Computed properties of AgCu2Al3In (Amm2)

This crystal was derived from AgCu2Al4 (I4mm; itself made from Al by substitution) by replacing 25% of the Al by In in an ordered pattern.

The geometry is from r2SCAN (our DFT code, 500 eV cutoff) under symmetry constraints. Values from the machine-learned potential PET-OMat-S follow a separate relaxation.

Computing times, on virtual CPUs of a shared AMD EPYC server
Method | k-points | One run
r2SCAN (our DFT code) | 9×9×9 | 3.1 min on 2 CPUs
r2SCAN (VASP) | 9×9×9 | not given
PET-OMat-S | n/a | under 1 s on 1 CPU
One run is the wall time to compute the 14-atom cell from scratch, at fixed geometry with those k-points, plus any analysis of its bands, orbitals and charges, which differs between methods.

A machine-learned potential finds that this structure, once disturbed, distorts and gains at least 27 meV per atom. The density of states is a broadened average over interpolated bands, and can be 20% or more from the value at the Fermi level itself.

data_AgCu2Al3In
_symmetry_space_group_name_H-M 'Amm2'
_symmetry_Int_Tables_number 38
_cell_length_a 4.029
_cell_length_b 4.026
_cell_length_c 27.408
_cell_angle_alpha 90
_cell_angle_beta 90
_cell_angle_gamma 90
loop_
_atom_site_label
_atom_site_fract_x
_atom_site_fract_y
_atom_site_fract_z
Al1 0 0 0.0131
Al2 0.5 0 0.5131
Al3 0.5 0 0.6324
Al4 0 0 0.1323
In1 0 0 0.7145
Al5 0.5 0 0.2204
In2 0.5 0 0.9299
Al6 0 0 0.4344
Cu1 0 0 0.5724
Cu2 0.5 0 0.0727
Cu3 0.5 0 0.7819
Cu4 0 0 0.2819
Ag1 0 0 0.851
Ag2 0.5 0 0.3499

At 0 K, PET-OMat-S finds it unstable, with imaginary vibration at the zone centre (down to 51i cm⁻¹). In r2SCAN it is unstable against its elements.

Method | Formation energy (eV/atom) | Volume per atom (Å³) | Density of states within 0.4 eV of E_F (states/eV per atom)
r2SCAN | 0.040 | 15.88 | 0.34
PET-OMat-S | 0.019 | 16.37 | n/a

It has no band gap in r2SCAN.